Relaxed structures: WAl5

One point defect at a time was put into WAl5: Al vacancy (site 1 of 3); Al vacancy (site 2 of 3); W vacancy. The perfect cell has 36 atoms. Its lattice was held, and the atoms relaxed.

A neutral Al vacancy (site 1 of 3) in WAl5 (P6322), 36-atom cell, relaxed in PBEsol (Quantum ESPRESSO):
35
Lattice="0 8.4412 0 -7.3103 -4.2206 0 0 0 8.8201" pbc="T T T"
Al -6.476 0 0
Al -1.637 0 0
Al -4.042 1.532 0.021
Al -6.414 2.839 0.029
Al -1.591 5.639 0.008
Al -2.517 4.185 2.102
Al -4.849 5.521 2.128
W -7.305 -1.432 2.204
Al -4.863 -0.034 2.181
Al -2.446 1.406 2.205
Al -7.307 4.208 2.195
Al -0.006 5.6 2.211
W -2.445 7.019 2.2
W -4.908 2.752 2.283
Al -5.691 -1.416 4.376
Al -3.252 0 4.41
Al -5.691 1.416 4.444
Al -0.816 1.416 4.416
Al -3.253 2.814 4.425
Al -5.687 4.221 4.41
Al -0.85 4.221 4.41
Al -3.253 5.628 4.395
Al -0.816 7.026 4.404
W -4.908 -2.751 6.537
Al -7.307 -4.208 6.625
Al -2.446 -1.406 6.615
Al -4.863 0.034 6.639
W -7.305 1.432 6.616
W -2.445 1.422 6.62
Al -0.006 2.841 6.61
Al -4.849 2.92 6.692
Al -2.517 4.256 6.719
Al -6.414 -2.839 8.791
Al -4.042 -1.532 8.8
Al -1.591 2.802 8.812

A neutral Al vacancy (site 2 of 3) in WAl5 (P6322), 36-atom cell, relaxed in PBEsol (Quantum ESPRESSO):
{"group": "P321", "cell": {"a": 8.441, "c": 8.82}, "sites": [["Al", "1a", 0, 0, 0], ["Al", "2d", "1/3", "2/3", 0.0017], ["Al", "2d", "1/3", "2/3", 0.5017], ["Al", "3e", 0, 0.6703, 0], ["Al", "3f", 0, 0.3217, 0.5], ["Al", "6g", 0.1056, 0.889, 0.7407], ["Al", "6g", 0.1089, 0.5507, 0.7513], ["Al", "6g", 0.2209, 0.4419, 0.2515], ["W", "3e", 0, 0.3321, 0], ["W", "3f", 0, 0.6509, 0.5]]}

A neutral W vacancy in WAl5 (P6322), 36-atom cell, relaxed in PBEsol (Quantum ESPRESSO):
{"group": "P321", "cell": {"a": 8.441, "c": 8.82}, "sites": [["Al", "1b", 0, 0, 0.5], ["Al", "2d", "1/3", "2/3", 0.4961], ["Al", "3e", 0, 0.3374, 0], ["Al", "3e", 0, 0.6621, 0], ["Al", "3f", 0, 0.6699, 0.5], ["Al", "6g", 0.1025, 0.2158, 0.7522], ["Al", "6g", 0.1145, 0.5548, 0.7472], ["Al", "6g", 0.2164, 0.4406, 0.2471], ["W", "2d", "1/3", "2/3", 0.9987], ["W", "3f", 0, 0.3383, 0.5]]}
